Crystal record: Ba2Sc2AsP (Imma)

Ba2Sc2AsP was modelled from BaScAs (P4/nmm) by replacing 50% of the As by P in an ordered pattern.

How was it computed?
We optimised the atoms and lattice with plane-wave r2SCAN in our DFT code, keeping the symmetry. For comparison we relaxed it with the hybrid HSE06 (our DFT code), PBEsol (our DFT code) and the machine-learned potential MACE-MPA-0.

Computing times, on virtual CPUs of a shared Intel Xeon server
Method | k-points | One run
r2SCAN (our DFT code) | 6×6×6 | 3.4 min on 2 CPUs
PBEsol (our DFT code) | 6×6×6 | 3.6 min on 1 CPU
MS-PBEl (VASP) | 6×6×6 | not given
r2SCAN+SOC (our DFT code) | 6×6×6 | 2 min on 8 CPUs
HSE06 (our DFT code) | 6×6×6 | 2.6 min on 16 CPUs
HISS (our DFT code) | 6×6×6 | 1.9 min on 16 CPUs
MACE-MPA-0 | n/a | under 1 s on 1 CPU
One run is the wall time to compute the 12-atom cell from scratch, at fixed geometry with those k-points, plus any analysis of its bands, orbitals and charges, which differs between methods.

The formation energy's elemental references include orthorhombic P. HSE06 tends to make a metal's bands too wide and its moments too large, so a GGA is often nearer to measurement. The density of states is a broadened average over interpolated bands, and can be 20% or more from the value at the Fermi level itself.

Where are the atoms?
Orthorhombic, Imma (No. 74), with a = 6.091 Å, b = 6.097 Å, c = 21.389 Å
Sc 8f (0.251, 0, 0)
P 4e (0, 1/4, 0.5752)
As 4e (0, 1/4, 0.0813)
Ba 4e (0, 3/4, 0.1500), 4e (0, 1/4, 0.3488)

What does the calculation predict?
Property | r2SCAN | HSE06 | PBEsol | MACE-MPA-0
Formation energy (eV/atom) | −1.112 | −1.069 | −0.976 | −0.956
Volume per atom (Å³) | 33.09 | 32.86 | 31.14 | 33.24
Bulk modulus (GPa) | n/a | n/a | 25 | 36
Density of states within 0.4 eV of E_F (states/eV per atom) | 0.88 | 0.58 | 1.06 | n/a
Shear modulus (GPa) | n/a | n/a | 14 | 12
Debye temperature from elasticity (K) | n/a | n/a | 189 | 182

It has no band gap in r2SCAN. It has none in HSE06 or HISS either.

What is known of its stability?
At 0 K, r2SCAN finds no imaginary vibration at the zone centre.